Computed properties of BaBi2 (C2/m)

This crystal was derived from BaBi2 (P21/m; itself a constructed crystal) by relaxing it anew from a structure of space group C2/m.

The geometry is from r2SCAN (our DFT code, 500 eV cutoff) under symmetry constraints. Values from PBEsol (our DFT code), the machine-learned potential MACE-MPA-0 and BEEF-vdW (VASP) follow a separate relaxation.

Computing times, on virtual CPUs of a shared AMD EPYC server
Method | k-points | One run
r2SCAN (our DFT code) | 7×7×5 | 1.7 min on 1 CPU
r2SCAN (GPAW) | 7×7×5 | not given
PBEsol (our DFT code) | 7×7×5 | 67 s on 1 CPU
BEEF-vdW (VASP) | 7×7×5 | not given
r2SCAN+SOC (our DFT code) | 7×7×5 | 98 s on 2 CPUs
HSE06 (our DFT code) | 6×6×4 | 66 s on 4 CPUs
MACE-MPA-0 | n/a | under 1 s on 1 CPU
One run is the wall time to compute the 6-atom cell from scratch, at fixed geometry with those k-points, plus any analysis of its bands, orbitals and charges, which differs between methods.

BEEF-vdW is a GGA with nonlocal correlation for dispersion forces, fitted with surface chemistry in mind. The density of states is a broadened average over interpolated bands, and can be 20% or more from the value at the Fermi level itself.

Property | Method and value
Formation energy (eV/atom) | r2SCAN gives −0.720, PBEsol gives −0.630, MACE-MPA-0 gives −0.603, BEEF-vdW gives −0.598
Volume per atom (Å³) | r2SCAN gives 40.13, PBEsol gives 38.02, MACE-MPA-0 gives 40.07, BEEF-vdW gives 41.50
Bulk modulus (GPa) | PBEsol gives 32
Density of states at E_F (states/eV per atom) | r2SCAN gives 0.39, PBEsol gives 0.42, BEEF-vdW gives 0.43
Shear modulus (GPa) | PBEsol gives 13
Debye temperature from elasticity (K) | PBEsol gives 124
Highest phonon at Γ (cm⁻¹) | PBEsol gives 103, MACE-MPA-0 gives 93

It has no band gap in r2SCAN, and the states at the Fermi level are mainly Bi p. It has none in HSE06 either. With 10×10×7 k-points in place of 7×7×5, r2SCAN gives a density of states at E_F of 0.45 states/eV per atom.

At 0 K, PBEsol finds no imaginary vibration at the zone centre, though MACE-MPA-0 finds almost no stiffness against one strain. In r2SCAN another structure, of space group P21/m, lies 80 meV/atom lower.

Monoclinic, C2/m (No. 12), with a = 12.929 Å, b = 5.267 Å, c = 7.175 Å, β = 99.7°
Ba 4i (0.1275, 0, 0.307)
Bi 4i (0.8044, 0, 0.157), 4i (0.4289, 0, 0.301)